Cubic Zr2Ga6C from first principles

This crystal was derived from Ti2Ga6C (Fm-3m; itself made from Ti2Rh6B by substitution) by replacing Ti by Zr.

PBEsol: plane-wave DFT, gave the structure
PET-OMat-S: machine-learned potential, relaxed for itself

Computing times, on virtual CPUs of a shared Intel Xeon (Granite Rapids) server
Method | k-points | One run
PBEsol | 7×7×7 | 24 s on 1 CPU
r2SCAN+SOC | 7×7×7 | 3.9 min on 1 CPU
PET-OMat-S | n/a | under 1 s on 1 CPU
One run is the wall time to compute the 9-atom cell from scratch, at fixed geometry with those k-points, plus any analysis of its bands, orbitals and charges, which differs between methods.

A machine-learned potential finds that this structure, once disturbed, distorts and gains at least 245 meV per atom. The density of states is a broadened average over interpolated bands, and can be 20% or more from the value at the Fermi level itself. PBEsol: This metal's shear constants change too much with the k-mesh or smearing to give. The formation energy's elemental references include diamond-cubic C.

Property | PBEsol | PET-OMat-S
Formation energy (eV/atom) | 0.061 | 0.110
Volume per atom (Å³) | 16.01 | 16.62
Bulk modulus (GPa) | 101 | n/a
Density of states at E_F (states/eV per atom) | 0.58 | n/a

It has no band gap in PBEsol, and the states at the Fermi level are mainly Zr d and Ga p.

At 0 K, PBEsol finds it unstable, with imaginary vibration at the zone centre (down to 196i cm⁻¹). In PBEsol it is unstable against its elements.

The crystal is cubic (Fm-3m). Its primitive cell in POSCAR format:
Zr2Ga6C
1.0
0 4.161 4.161
4.161 0 4.161
4.161 4.161 0
C Zr Ga
1 2 6
Direct
0.5 0.5 0.5
0.25 0.25 0.25
0.75 0.75 0.75
0.7583 0.2417 0.7583
0.7583 0.2417 0.2417
0.7583 0.7583 0.2417
0.2417 0.7583 0.2417
0.2417 0.2417 0.7583
0.2417 0.7583 0.7583